Relaxed structures: Ni3Sb4

Hydrostatic pressure was applied to Ni3Sb4. The atoms and the lattice relaxed at each pressure.

Ni3Sb4 (C2/m), at 2.5 GPa, relaxed in r2SCAN (VASP):
{"group": "C2/m", "cell": {"a": 12.205, "b": 3.992, "c": 5.413, "beta": 104.88}, "sites": [["Ni", "2a", 0, 0, 0], ["Ni", "4i", 0.2248, 0, 0.3262], ["Sb", "4i", 0.0744, 0.5, 0.3106], ["Sb", "4i", 0.1713, 0, 0.8172]]}

Ni3Sb4 (C2/m), at 2.5 GPa, relaxed in PBEsol (VASP):
{"group": "C2/m", "cell": {"a": 12.099, "b": 3.98, "c": 5.376, "beta": 105.38}, "sites": [["Ni", "2a", 0, 0, 0], ["Ni", "4i", 0.223, 0, 0.3275], ["Sb", "4i", 0.0737, 0.5, 0.3094], ["Sb", "4i", 0.1704, 0, 0.8133]]}

Ni3Sb4 (C2/m), at 5 GPa, relaxed in r2SCAN (VASP):
{"group": "C2/m", "cell": {"a": 12.109, "b": 3.972, "c": 5.369, "beta": 104.84}, "sites": [["Ni", "2a", 0, 0, 0], ["Ni", "4i", 0.2238, 0, 0.3268], ["Sb", "4i", 0.0736, 0.5, 0.3104], ["Sb", "4i", 0.1713, 0, 0.8156]]}

Ni3Sb4 (C2/m), at 5 GPa, relaxed in PBEsol (VASP):
{"group": "C2/m", "cell": {"a": 12.009, "b": 3.958, "c": 5.341, "beta": 105.42}, "sites": [["Ni", "2a", 0, 0, 0], ["Ni", "4i", 0.2223, 0, 0.3278], ["Sb", "4i", 0.0731, 0.5, 0.3095], ["Sb", "4i", 0.1703, 0, 0.8123]]}

Ni3Sb4 (C2/m), at 7.5 GPa, relaxed in r2SCAN (VASP):
{"group": "C2/m", "cell": {"a": 12.025, "b": 3.952, "c": 5.332, "beta": 104.86}, "sites": [["Ni", "2a", 0, 0, 0], ["Ni", "4i", 0.223, 0, 0.3271], ["Sb", "4i", 0.073, 0.5, 0.3103], ["Sb", "4i", 0.1712, 0, 0.8144]]}
